Na3BSe2S (Cc)

This crystal was built from Na3BS3 (C2/c) by replacing 66.7% of the S by Se in an ordered pattern.

How was it computed?
We optimised the atoms and lattice with plane-wave r2SCAN in VASP, keeping the symmetry. We then ran the hybrid HSE06@PBE (GPAW) on the result. For comparison we relaxed it with PBEsol (VASP).

Computing times, on virtual CPUs of a shared Intel Xeon server
Method | k-points | One run
r2SCAN (VASP) | 4×4×3 | not given
r2SCAN (GPAW) | 4×4×3 | 8.4 min on 8 CPUs
PBEsol (VASP) | 4×4×3 | not given
r2SCAN+D3(BJ) (GPAW) | 4×4×3 | 6.6 min on 8 CPUs
HSE06@PBE (GPAW) | 3×3×2 | 3 min on 4 CPUs
One run is the wall time to compute the 14-atom cell from scratch, at fixed geometry with those k-points, plus any analysis of its bands, orbitals and charges, which differs between methods.

The formation energy's elemental references include the S8 molecule.

Where are the atoms?
{"space_group": "Cc (No. 9)", "abc_angstrom": [12.099, 6.853, 8.62], "angles": [90, 117.98, 90], "sites": [["B", "4a", 0.0033, 0.0772, 0.7507], ["Na", "4a", 0.0969, 0.7266, 0.0032], ["Na", "4a", 0.251, 0.7493, 0.4952], ["Na", "4a", 0.4056, 0.2203, 0.497], ["S", "4a", 0.1342, 0.0532, 0.2541], ["Se", "4a", 0.359, 0.562, 0.2499], ["Se", "4a", 0.0001, 0.63, 0.2499]]}

What does the calculation predict?
Method | Band gap (eV) | Formation energy (eV/atom) | Volume per atom (Å³) | Harmonic-mean electron mass (m_e)
r2SCAN | 2.63 | −1.029 | 22.54 | 1.417
HSE06@PBE | 3.24 | n/a | n/a | n/a
PBEsol | 2.14 | −0.828 | 22.38 | 1.268

In r2SCAN the gap is indirect; the valence edge is mainly Se p and S p.

What is known of its stability?
At 0 K, the machine-learned potential PET-OMat-S finds no imaginary vibration at the zone centre.